Computed properties of K2SrI4 (C2/m)

K2SrI4 was derived from Li2CaI4 (C2/m) by replacing Ca by Sr, then replacing Li by K.

Method
We optimised the atoms and lattice with plane-wave r2SCAN in our DFT code, keeping the symmetry. We then ran the hybrid HSE06 (our DFT code) on the result. For comparison we relaxed it with PBEsol (our DFT code).

Computing times, on virtual CPUs of a shared AMD EPYC server
Method | k-points | One run
r2SCAN (our DFT code) | 5×5×3 | 50 s on 1 CPU
PBEsol (our DFT code) | 5×5×3 | 48 s on 1 CPU
SCAN (VASP) | 5×5×3 | not given
MS1 (VASP) | 5×5×3 | not given
DD-r2SCANH (VASP) | 3×3×2 | not given
HSE06 (our DFT code) | 3×3×2 | 46 s on 1 CPU
One run is the wall time to compute the 7-atom cell from scratch, at fixed geometry with those k-points, plus any analysis of its bands, orbitals and charges, which differs between methods. One run of DD-r2SCANH (VASP) leaves out the run for its permittivity. Semilocal runs correct the energies, forces and stresses of HSE06 (our DFT code) for a coarse k-mesh, and a single run's time leaves them out.

An atom moved by 1.0 Å as the cell relaxed, so its bonds may not be those that it was built with. The cell's proportions changed by 33% as it relaxed. Spin-orbit coupling is left out of the properties listed below, though the crystal holds I. The formation energy's elemental references include the I2 molecule. The HSE06 k-mesh is coarse, which can put its gap about 0.05 eV off.

Structure
Monoclinic, C2/m (No. 12), with a = 16.435 Å, b = 4.880 Å, c = 9.257 Å, β = 117.2°
K 4i (0.3013, 0, 0.316)
Sr 2a (0, 0, 0)
I 4i (0.1041, 0, 0.392), 4i (0.6425, 0, 0.016)

K has 6 I at 3.44 to 3.72 Å; Sr has 6 I at 3.23 to 3.34 Å.

Properties
Property | r2SCAN | HSE06 | PBEsol
Band gap (eV) | 4.29 | 4.68 | 3.64
Formation energy (eV/atom) | −1.924 | n/a | −1.724
Volume per atom (Å³) | 47.19 | n/a | 44.66
Mean static permittivity | 5.6 | n/a | 6.5
Bulk modulus (GPa) | n/a | n/a | 9
Harmonic-mean electron mass (m_e) | n/a | 0.346 | n/a

In r2SCAN the gap is indirect; the valence edge is mainly I p; the conduction edge is mainly Sr d. The hybrid DD-r2SCANH in the program VASP disagrees on the band gap, giving 6.21 eV. LDA in the program VASP has no result, as its relaxation didn't settle in 14 steps. The machine-learned potential PET-OMat-S+D3(BJ) has no result, as it relaxes the crystal to another structure.

Stability
At 0 K, r2SCAN finds no imaginary vibration at the zone centre.